Computed properties of GeScInTe4 (Cmme)

This crystal was built from GeBiSbTe4 (I-4m2; itself made from GeSb2Te4 by substitution) by replacing Bi by Sc, then replacing Sb by In, then rearranging the Ge and In atoms into a pattern of space group Cmme.

The geometry is from PBE (GPAW, 550 eV cutoff) under symmetry constraints. Values from the machine-learned potential PET-MAD-S 1.6 follow a separate relaxation.

Computing times, on virtual CPUs of a shared server
Method | k-points | One run
PBE (GPAW) | 4×4×4 | 6.4 min on 6 CPUs
PET-MAD-S 1.6 | n/a | under 1 s on 1 CPU
One run is the wall time to compute the 14-atom cell from scratch, at fixed geometry with those k-points, plus any analysis of its bands, orbitals and charges, which differs between methods.

A machine-learned potential finds that this structure, once disturbed, distorts and gains at least 22 meV per atom. The density of states is a broadened average over interpolated bands, and can be 20% or more from the value at the Fermi level itself.

The crystal is orthorhombic (Cmme). Its primitive cell in fractional coordinates:
a, b, c = 7.379, 7.379, 8.358 Å; α, β, γ = 90°, 90°, 110.01°
Ge 0 0 0
Ge 0.5 0.5 0
In 0.5 0.5 0.5
In 0 0 0.5
Te 0.258 0.242 0.7575
Te 0.758 0.742 0.2425
Te 0.75 0.25 0
Te 0.25 0.75 0.5
Te 0.742 0.758 0.7575
Te 0.242 0.258 0.2425
Te 0.25 0.75 0
Te 0.75 0.25 0.5
Sc 0 0.5 0.2412
Sc 0.5 0 0.7588

Property | Method and value
Formation energy (eV/atom) | PBE gives −0.456, PET-MAD-S 1.6 gives −0.568
Volume per atom (Å³) | PBE gives 30.55, PET-MAD-S 1.6 gives 30.33
Bulk modulus (GPa) | PET-MAD-S 1.6 gives 41
Density of states within 0.4 eV of E_F (states/eV per atom) | PBE gives 0.39

It has no band gap in PBE, and the states at the Fermi level are mainly Te p.

At 0 K, PET-MAD-S 1.6 finds it unstable, with imaginary vibration at the zone centre (down to 123i cm⁻¹).